Relaxed structures: Ba2MgZn3Si4

In Ba2MgZn3Si4, one Zn atom in 12 (4-fold site) was replaced by Li, Ga or In. All runs used one cell of 40 atoms, in which the atoms and the lattice relaxed.

Li substituting for Zn (4-fold site) in Ba2MgZn3Si4 (P-4m2), 1 in 12, relaxed in r2SCAN:
{"group": "I-4m2", "cell": {"a": 8.929, "c": 21.589}, "sites": [["Ba", "8i", 0, 0.2491, 0.3715], ["Ba", "8i", 0, 0.2494, 0.8723], ["Li", "2a", 0, 0, 0], ["Mg", "8g", 0.2483, 0.2483, 0], ["Si", "2c", 0, 0.5, 0.25], ["Si", "2d", 0, 0.5, 0.75], ["Si", "4e", 0, 0, 0.2496], ["Si", "8h", 0.2497, 0.2503, 0.75], ["Si", "8i", 0, 0.2505, 0.5686], ["Si", "8i", 0, 0.2558, 0.0703], ["Zn", "2b", 0, 0, 0.5], ["Zn", "4f", 0, 0.5, 0.003], ["Zn", "8i", 0, 0.2503, 0.6872], ["Zn", "8i", 0, 0.2527, 0.1871]]}

Li substituting for Zn (4-fold site) in Ba2MgZn3Si4 (P-4m2), 1 in 12, relaxed in PBEsol:
{"group": "I-4m2", "cell": {"a": 8.826, "c": 21.323}, "sites": [["Ba", "8i", 0, 0.2493, 0.3712], ["Ba", "8i", 0, 0.2495, 0.8718], ["Li", "2a", 0, 0, 0], ["Mg", "8g", 0.2481, 0.2481, 0], ["Si", "2c", 0, 0.5, 0.25], ["Si", "2d", 0, 0.5, 0.75], ["Si", "4e", 0, 0, 0.2497], ["Si", "8h", 0.2496, 0.2504, 0.75], ["Si", "8i", 0, 0.2506, 0.5692], ["Si", "8i", 0, 0.2552, 0.071], ["Zn", "2b", 0, 0, 0.5], ["Zn", "4f", 0, 0.5, 0.0026], ["Zn", "8i", 0, 0.2502, 0.6872], ["Zn", "8i", 0, 0.2522, 0.1875]]}

Li substituting for Zn (4-fold site) in Ba2MgZn3Si4 (P-4m2), 1 in 12, relaxed in HSE06:
{"group": "I-4m2", "cell": {"a": 8.917, "c": 21.735}, "sites": [["Ba", "8i", 0, 0.2493, 0.8725], ["Ba", "8i", 0, 0.2496, 0.3719], ["Li", "2a", 0, 0, 0], ["Mg", "8g", 0.2477, 0.2477, 0], ["Si", "2c", 0, 0.5, 0.25], ["Si", "2d", 0, 0.5, 0.75], ["Si", "4e", 0, 0, 0.2498], ["Si", "8h", 0.2498, 0.2502, 0.75], ["Si", "8i", 0, 0.2507, 0.5685], ["Si", "8i", 0, 0.2543, 0.0702], ["Zn", "2b", 0, 0, 0.5], ["Zn", "4f", 0, 0.5, 0.0025], ["Zn", "8i", 0, 0.2502, 0.6859], ["Zn", "8i", 0, 0.2527, 0.1859]]}

Ga substituting for Zn (4-fold site) in Ba2MgZn3Si4 (P-4m2), 1 in 12, relaxed in r2SCAN:
{"group": "I-4m2", "cell": {"a": 8.91, "c": 21.562}, "sites": [["Ba", "8i", 0, 0.2499, 0.3719], ["Ba", "8i", 0, 0.2509, 0.8713], ["Ga", "2a", 0, 0, 0], ["Mg", "8g", 0.2473, 0.2473, 0.5], ["Si", "2c", 0, 0.5, 0.25], ["Si", "2d", 0, 0.5, 0.75], ["Si", "4e", 0, 0, 0.2503], ["Si", "8h", 0.2498, 0.2502, 0.25], ["Si", "8i", 0, 0.2495, 0.5698], ["Si", "8i", 0, 0.2496, 0.0686], ["Zn", "2b", 0, 0, 0.5], ["Zn", "4f", 0, 0.5, 0.5029], ["Zn", "8i", 0, 0.2486, 0.1882], ["Zn", "8i", 0, 0.2497, 0.6879]]}

Ga substituting for Zn (4-fold site) in Ba2MgZn3Si4 (P-4m2), 1 in 12, relaxed in PBEsol:
{"group": "I-4m2", "cell": {"a": 8.809, "c": 21.301}, "sites": [["Ba", "8i", 0, 0.2497, 0.3717], ["Ba", "8i", 0, 0.2508, 0.8712], ["Ga", "2a", 0, 0, 0], ["Mg", "8g", 0.2473, 0.2473, 0.5], ["Si", "2c", 0, 0.5, 0.25], ["Si", "2d", 0, 0.5, 0.75], ["Si", "4e", 0, 0, 0.2502], ["Si", "8h", 0.2498, 0.2502, 0.25], ["Si", "8i", 0, 0.2494, 0.5705], ["Si", "8i", 0, 0.2508, 0.0694], ["Zn", "2b", 0, 0, 0.5], ["Zn", "4f", 0, 0.5, 0.5025], ["Zn", "8i", 0, 0.249, 0.188], ["Zn", "8i", 0, 0.2498, 0.688]]}

Ga substituting for Zn (4-fold site) in Ba2MgZn3Si4 (P-4m2), 1 in 12, relaxed in HSE06:
{"group": "I-4m2", "cell": {"a": 8.912, "c": 21.661}, "sites": [["Ba", "8i", 0, 0.2498, 0.3719], ["Ba", "8i", 0, 0.251, 0.8713], ["Ga", "2a", 0, 0, 0], ["Mg", "8g", 0.2472, 0.2472, 0.5], ["Si", "2c", 0, 0.5, 0.25], ["Si", "2d", 0, 0.5, 0.75], ["Si", "4e", 0, 0, 0.2503], ["Si", "8h", 0.2497, 0.2503, 0.25], ["Si", "8i", 0, 0.2489, 0.0684], ["Si", "8i", 0, 0.2494, 0.5698], ["Zn", "2b", 0, 0, 0.5], ["Zn", "4f", 0, 0.5, 0.5029], ["Zn", "8i", 0, 0.2485, 0.187], ["Zn", "8i", 0, 0.2497, 0.687]]}

In substituting for Zn (4-fold site) in Ba2MgZn3Si4 (P-4m2), 1 in 12, relaxed in r2SCAN:
{"group": "I-4m2", "cell": {"a": 8.938, "c": 21.645}, "sites": [["Ba", "8i", 0, 0.2485, 0.3712], ["Ba", "8i", 0, 0.2519, 0.8702], ["In", "2a", 0, 0, 0], ["Mg", "8g", 0.2461, 0.2461, 0.5], ["Si", "2c", 0, 0.5, 0.25], ["Si", "2d", 0, 0.5, 0.75], ["Si", "4e", 0, 0, 0.2499], ["Si", "8h", 0.2497, 0.2503, 0.25], ["Si", "8i", 0, 0.2499, 0.5699], ["Si", "8i", 0, 0.258, 0.0703], ["Zn", "2b", 0, 0, 0.5], ["Zn", "4f", 0, 0.5, 0.5019], ["Zn", "8i", 0, 0.2495, 0.6883], ["Zn", "8i", 0, 0.25, 0.1886]]}

In substituting for Zn (4-fold site) in Ba2MgZn3Si4 (P-4m2), 1 in 12, relaxed in PBEsol:
{"group": "I-4m2", "cell": {"a": 8.836, "c": 21.384}, "sites": [["Ba", "8i", 0, 0.2483, 0.3709], ["Ba", "8i", 0, 0.2517, 0.8701], ["In", "2a", 0, 0, 0], ["Mg", "8g", 0.2463, 0.2463, 0.5], ["Si", "2c", 0, 0.5, 0.25], ["Si", "2d", 0, 0.5, 0.75], ["Si", "4e", 0, 0, 0.2498], ["Si", "8h", 0.2498, 0.2502, 0.25], ["Si", "8i", 0, 0.2498, 0.5707], ["Si", "8i", 0, 0.2592, 0.0711], ["Zn", "2b", 0, 0, 0.5], ["Zn", "4f", 0, 0.5, 0.5019], ["Zn", "8i", 0, 0.2497, 0.6883], ["Zn", "8i", 0, 0.25, 0.1886]]}

In substituting for Zn (4-fold site) in Ba2MgZn3Si4 (P-4m2), 1 in 12, relaxed in HSE06:
{"group": "I-4m2", "cell": {"a": 8.939, "c": 21.748}, "sites": [["Ba", "8i", 0, 0.2487, 0.3712], ["Ba", "8i", 0, 0.2519, 0.8702], ["In", "2a", 0, 0, 0], ["Mg", "8g", 0.2461, 0.2461, 0.5], ["Si", "2c", 0, 0.5, 0.25], ["Si", "2d", 0, 0.5, 0.75], ["Si", "4e", 0, 0, 0.2499], ["Si", "8h", 0.2497, 0.2503, 0.25], ["Si", "8i", 0, 0.2497, 0.57], ["Si", "8i", 0, 0.2571, 0.0701], ["Zn", "2b", 0, 0, 0.5], ["Zn", "4f", 0, 0.5, 0.5022], ["Zn", "8i", 0, 0.2495, 0.6872], ["Zn", "8i", 0, 0.2497, 0.1875]]}
